Relaxed structures: BiSbAs2

In BiSbAs2, one As atom in 14 (next to 3 Sb) was replaced by S or Te. All runs used one cell of 28 atoms, in which the atoms and the lattice relaxed.

S substituting for As (next to 3 Sb) in BiSbAs2 (R3m), 1 in 14, relaxed in r2SCAN+D3(BJ) (our DFT code):
{"group": "R3", "cell": {"a": 10.638, "c": 23.797}, "sites": [["As", "3a", 0, 0, 0.6032], ["As", "9b", 0.0445, 0.2393, 0.268], ["As", "9b", 0.0459, 0.2388, 0.4512], ["As", "9b", 0.1423, 0.7148, 0.7848], ["As", "9b", 0.1427, 0.7149, 0.6026], ["Bi", "3a", 0, 0, 0], ["Bi", "9b", 0.0483, 0.2386, 0.6672], ["Bi", "9b", 0.1422, 0.7132, 0.9987], ["S", "3a", 0, 0, 0.7942], ["Sb", "3a", 0, 0, 0.1767], ["Sb", "9b", 0.0495, 0.2456, 0.846], ["Sb", "9b", 0.1422, 0.7119, 0.1771]]}

S substituting for As (next to 3 Sb) in BiSbAs2 (R3m), 1 in 14, relaxed in rVV10 (our DFT code):
{"group": "R3", "cell": {"a": 10.891, "c": 24.299}, "sites": [["As", "3a", 0, 0, 0.6052], ["As", "9b", 0.0441, 0.2396, 0.2695], ["As", "9b", 0.0461, 0.2389, 0.4498], ["As", "9b", 0.1424, 0.7146, 0.7835], ["As", "9b", 0.1427, 0.7152, 0.6039], ["Bi", "3a", 0, 0, 0.0009], ["Bi", "9b", 0.0487, 0.2389, 0.6687], ["Bi", "9b", 0.1418, 0.7126, 0.9996], ["S", "3a", 0, 0, 0.7929], ["Sb", "3a", 0, 0, 0.1759], ["Sb", "9b", 0.0493, 0.2449, 0.8444], ["Sb", "9b", 0.1423, 0.712, 0.1758]]}

S substituting for As (next to 3 Sb) in BiSbAs2 (R3m), 1 in 14, relaxed in HSE06+D3(BJ) (our DFT code):
{"group": "R3", "cell": {"a": 10.47, "c": 22.797}, "sites": [["As", "3a", 0, 0, 0.3982], ["As", "9b", 0.0477, 0.809, 0.8842], ["As", "9b", 0.0483, 0.8092, 0.0654], ["As", "9b", 0.1393, 0.4273, 0.3995], ["As", "9b", 0.1409, 0.4273, 0.2179], ["Bi", "3a", 0, 0, 0.9976], ["Bi", "9b", 0.0474, 0.8093, 0.6651], ["Bi", "9b", 0.1432, 0.4284, 0.9968], ["S", "3a", 0, 0, 0.2086], ["Sb", "3a", 0, 0, 0.822], ["Sb", "9b", 0.0458, 0.8095, 0.4887], ["Sb", "9b", 0.1382, 0.4221, 0.82]]}

S substituting for As (next to 3 Sb) in BiSbAs2 (R3m), 1 in 14, relaxed in LDA (CP2K):
{"group": "R3", "cell": {"a": 10.567, "c": 23.016}, "sites": [["As", "3a", 0, 0, 0.6022], ["As", "9b", 0.0453, 0.2394, 0.2674], ["As", "9b", 0.0468, 0.2394, 0.4491], ["As", "9b", 0.1426, 0.7146, 0.7828], ["As", "9b", 0.1426, 0.7149, 0.6014], ["Bi", "3a", 0, 0, 0.0017], ["Bi", "9b", 0.0484, 0.2386, 0.6692], ["Bi", "9b", 0.1427, 0.7143, 0.0009], ["S", "3a", 0, 0, 0.7915], ["Sb", "3a", 0, 0, 0.1781], ["Sb", "9b", 0.0495, 0.2448, 0.8469], ["Sb", "9b", 0.1426, 0.7124, 0.1779]]}

Te substituting for As (next to 3 Sb) in BiSbAs2 (R3m), 1 in 14, relaxed in r2SCAN+D3(BJ) (our DFT code):
{"group": "R3", "cell": {"a": 10.709, "c": 23.98}, "sites": [["As", "3a", 0, 0, 0.6029], ["As", "9b", 0.041, 0.2341, 0.4525], ["As", "9b", 0.0464, 0.2383, 0.2691], ["As", "9b", 0.1428, 0.7128, 0.6023], ["As", "9b", 0.1435, 0.7129, 0.7859], ["Bi", "3a", 0, 0, 0.9995], ["Bi", "9b", 0.0499, 0.2401, 0.6656], ["Bi", "9b", 0.1423, 0.7155, 0.9989], ["Sb", "3a", 0, 0, 0.1777], ["Sb", "9b", 0.0521, 0.2581, 0.8472], ["Sb", "9b", 0.1396, 0.7085, 0.1779], ["Te", "3a", 0, 0, 0.7825]]}

Te substituting for As (next to 3 Sb) in BiSbAs2 (R3m), 1 in 14, relaxed in rVV10 (our DFT code):
{"group": "R3", "cell": {"a": 10.965, "c": 24.46}, "sites": [["As", "3a", 0, 0, 0.3958], ["As", "9b", 0.046, 0.8094, 0.063], ["As", "9b", 0.0461, 0.8103, 0.8822], ["As", "9b", 0.1399, 0.4325, 0.2157], ["As", "9b", 0.1411, 0.4282, 0.3959], ["Bi", "3a", 0, 0, 0.9995], ["Bi", "9b", 0.0485, 0.8087, 0.6666], ["Bi", "9b", 0.1436, 0.4265, 0], ["Sb", "3a", 0, 0, 0.8235], ["Sb", "9b", 0.0417, 0.8063, 0.4903], ["Sb", "9b", 0.1268, 0.4078, 0.8207], ["Te", "3a", 0, 0, 0.2174]]}

Te substituting for As (next to 3 Sb) in BiSbAs2 (R3m), 1 in 14, relaxed in HSE06+D3(BJ) (our DFT code):
{"group": "R3", "cell": {"a": 10.54, "c": 22.937}, "sites": [["As", "3a", 0, 0, 0.3981], ["As", "9b", 0.0458, 0.8095, 0.066], ["As", "9b", 0.0464, 0.8098, 0.8833], ["As", "9b", 0.1407, 0.4315, 0.2167], ["As", "9b", 0.1437, 0.4291, 0.3983], ["Bi", "3a", 0, 0, 0.9983], ["Bi", "9b", 0.0504, 0.8094, 0.6645], ["Bi", "9b", 0.1424, 0.4257, 0.9988], ["Sb", "3a", 0, 0, 0.8217], ["Sb", "9b", 0.0429, 0.807, 0.4882], ["Sb", "9b", 0.1279, 0.4094, 0.8182], ["Te", "3a", 0, 0, 0.2191]]}

Te substituting for As (next to 3 Sb) in BiSbAs2 (R3m), 1 in 14, relaxed in LDA (CP2K):
{"group": "R3", "cell": {"a": 10.636, "c": 23.211}, "sites": [["As", "3a", 0, 0, 0.398], ["As", "9b", 0.0456, 0.8093, 0.0657], ["As", "9b", 0.0462, 0.8101, 0.8828], ["As", "9b", 0.1405, 0.4318, 0.2162], ["As", "9b", 0.1434, 0.429, 0.3979], ["Bi", "3a", 0, 0, 0.9992], ["Bi", "9b", 0.0505, 0.8094, 0.6653], ["Bi", "9b", 0.1427, 0.4257, 0.9997], ["Sb", "3a", 0, 0, 0.8214], ["Sb", "9b", 0.0426, 0.8069, 0.4881], ["Sb", "9b", 0.1279, 0.4091, 0.8182], ["Te", "3a", 0, 0, 0.2191]]}
